Relaxed structures: LaSi

In LaSi, every Si atom was replaced by Cu or Ge. Each began in the structure of LaSi, and the atoms and the lattice relaxed within its symmetry.

LaCu (Pnma), relaxed in PBEsol (VASP):
{"group": "Pnma", "cell": {"a": 7.442, "b": 4.512, "c": 5.595}, "sites": [["Cu", "4c", 0.0342, 0.25, 0.6047], ["La", "4c", 0.1766, 0.25, 0.1048]]}

LaCu (Pnma), relaxed in LDA (Quantum ESPRESSO):
{"group": "Pnma", "cell": {"a": 7.37, "b": 4.422, "c": 5.509}, "sites": [["Cu", "4c", 0.0343, 0.25, 0.6009], ["La", "4c", 0.1746, 0.25, 0.0977]]}

LaGe (Pnma), relaxed in PBEsol (VASP):
{"group": "Pnma", "cell": {"a": 8.408, "b": 4.082, "c": 6.034}, "sites": [["Ge", "4c", 0.0361, 0.25, 0.6317], ["La", "4c", 0.1814, 0.25, 0.1163]]}

LaGe (Pnma), relaxed in LDA (Quantum ESPRESSO):
{"group": "Pnma", "cell": {"a": 8.342, "b": 4.051, "c": 5.982}, "sites": [["Ge", "4c", 0.036, 0.25, 0.6314], ["La", "4c", 0.1814, 0.25, 0.116]]}

LaGe (Pnma), held on the lattice of LaSi, relaxed in PBEsol (VASP):
{"group": "Pnma", "cell": {"a": 8.356, "b": 3.963, "c": 5.983}, "sites": [["Ge", "4c", 0.0364, 0.25, 0.6311], ["La", "4c", 0.1804, 0.25, 0.1134]]}

LaGe (Pnma), held on the lattice of LaSi, relaxed in LDA (Quantum ESPRESSO):
{"group": "Pnma", "cell": {"a": 8.305, "b": 3.932, "c": 5.941}, "sites": [["Ge", "4c", 0.0362, 0.25, 0.6308], ["La", "4c", 0.1804, 0.25, 0.113]]}
